Relaxed structures: Ag3Ni2In

Biaxial strain was applied to Ag3Ni2In in the (0001) plane. Positive strain is tensile. Indices refer to the conventional cell of the ordered crystal (P-6m2). The atoms and the rest of the lattice relaxed, so that the only stress is the imposed one.

Ag3Ni2In (P-6m2), unstable to distortion according to a learned potential, relaxed in r2SCAN (VASP):
{"group": "P-6m2", "cell": {"a": 2.9, "c": 13.002}, "sites": [["Ag", "1c", "1/3", "2/3", 0], ["Ag", "2i", "2/3", "1/3", 0.1832], ["In", "1f", "2/3", "1/3", 0.5], ["Ni", "2h", "1/3", "2/3", 0.3438]]}

Ag3Ni2In (P-6m2), unstable to distortion according to a learned potential, relaxed in PBEsol (VASP):
{"group": "P-6m2", "cell": {"a": 2.868, "c": 12.911}, "sites": [["Ag", "1c", "1/3", "2/3", 0], ["Ag", "2i", "2/3", "1/3", 0.1818], ["In", "1f", "2/3", "1/3", 0.5], ["Ni", "2h", "1/3", "2/3", 0.3426]]}

Ag3Ni2In (P-6m2), -1% biaxial strain in the (0001) plane, relaxed in r2SCAN (VASP):
{"group": "P-6m2", "cell": {"a": 2.871, "c": 13.106}, "sites": [["Ag", "1c", "1/3", "2/3", 0], ["Ag", "2i", "2/3", "1/3", 0.1832], ["In", "1f", "2/3", "1/3", 0.5], ["Ni", "2h", "1/3", "2/3", 0.3438]]}

Ag3Ni2In (P-6m2), -1% biaxial strain in the (0001) plane, relaxed in PBEsol (VASP):
{"group": "P-6m2", "cell": {"a": 2.839, "c": 13.016}, "sites": [["Ag", "1c", "1/3", "2/3", 0], ["Ag", "2i", "2/3", "1/3", 0.1817], ["In", "1f", "2/3", "1/3", 0.5], ["Ni", "2h", "1/3", "2/3", 0.3426]]}

Ag3Ni2In (P-6m2), +1% biaxial strain in the (0001) plane, relaxed in r2SCAN (VASP):
{"group": "P-6m2", "cell": {"a": 2.929, "c": 12.891}, "sites": [["Ag", "1c", "1/3", "2/3", 0], ["Ag", "2i", "2/3", "1/3", 0.1834], ["In", "1f", "2/3", "1/3", 0.5], ["Ni", "2h", "1/3", "2/3", 0.3438]]}

Ag3Ni2In (P-6m2), +1% biaxial strain in the (0001) plane, relaxed in PBEsol (VASP):
{"group": "P-6m2", "cell": {"a": 2.897, "c": 12.805}, "sites": [["Ag", "1c", "1/3", "2/3", 0], ["Ag", "2i", "2/3", "1/3", 0.1819], ["In", "1f", "2/3", "1/3", 0.5], ["Ni", "2h", "1/3", "2/3", 0.3426]]}

Ag3Ni2In (P-6m2), +2% biaxial strain in the (0001) plane, relaxed in r2SCAN (VASP):
{"group": "P-6m2", "cell": {"a": 2.958, "c": 12.767}, "sites": [["Ag", "1c", "1/3", "2/3", 0], ["Ag", "2i", "2/3", "1/3", 0.1835], ["In", "1f", "2/3", "1/3", 0.5], ["Ni", "2h", "1/3", "2/3", 0.3438]]}

Ag3Ni2In (P-6m2), +2% biaxial strain in the (0001) plane, relaxed in PBEsol (VASP):
{"group": "P-6m2", "cell": {"a": 2.925, "c": 12.695}, "sites": [["Ag", "1c", "1/3", "2/3", 0], ["Ag", "2i", "2/3", "1/3", 0.182], ["In", "1f", "2/3", "1/3", 0.5], ["Ni", "2h", "1/3", "2/3", 0.3426]]}

Ag3Ni2In (P-6m2), +2% biaxial strain in the (0001) plane, other dimensions held, relaxed in r2SCAN (VASP):
{"group": "P-6m2", "cell": {"a": 2.958, "c": 13.003}, "sites": [["Ag", "1c", "1/3", "2/3", 0], ["Ag", "2i", "2/3", "1/3", 0.1844], ["In", "1f", "2/3", "1/3", 0.5], ["Ni", "2h", "1/3", "2/3", 0.3447]]}

Ag3Ni2In (P-6m2), +2% biaxial strain in the (0001) plane, other dimensions held, relaxed in PBEsol (VASP):
{"group": "P-6m2", "cell": {"a": 2.925, "c": 12.911}, "sites": [["Ag", "1c", "1/3", "2/3", 0], ["Ag", "2i", "2/3", "1/3", 0.1826], ["In", "1f", "2/3", "1/3", 0.5], ["Ni", "2h", "1/3", "2/3", 0.3432]]}
